Trigonal W2MoTaS8 from first principles

W2MoTaS8 was derived from W2MoReS8 (P3m1; itself made from MoS2 by substitution) by replacing Re by Ta.

The geometry is from PBE+D3(BJ) (GPAW, 500 eV cutoff) under symmetry constraints.

Computing times, on virtual CPUs of a shared server
Method | k-points | One run
PBE+D3(BJ) (GPAW) | 11×11×1 | 2.1 min on 4 CPUs
SCAN (VASP) | 11×11×1 | not given
One run is the wall time to compute the 12-atom cell from scratch, at fixed geometry with those k-points, plus any analysis of its bands, orbitals and charges, which differs between methods.

The density of states is a broadened average over interpolated bands, and can be 20% or more from the value at the Fermi level itself. The orbitals' densities at the program's own Fermi level add up to more than the PBE+D3(BJ) density of states. Two such values in three are over 10% too low, and some by half. The formation energy's elemental references include the S8 molecule.

Trigonal, P3m1 (No. 156), with a = 3.190 Å, c = 24.089 Å
S 1b (1/3, 2/3, 0.3099), 1a (0, 0, 0.1896), 1b (1/3, 2/3, 0.4395), 1a (0, 0, 0.0608), 1b (1/3, 2/3, 0.8087), 1a (0, 0, 0.6895), 1b (1/3, 2/3, 0.9421), 1a (0, 0, 0.5599)
Mo 1b (1/3, 2/3, 0.1252)
W 1a (0, 0, 0.3747), 1b (1/3, 2/3, 0.6247)
Ta 1a (0, 0, 0.8754)

Property | PBE+D3(BJ)
Formation energy (eV/atom) | −1.021
Volume per atom (Å³) | 17.69
Density of states within 0.4 eV of E_F (states/eV per atom) | 0.17

It has no band gap in PBE+D3(BJ), and the states at the Fermi level are mainly Ta d and S p.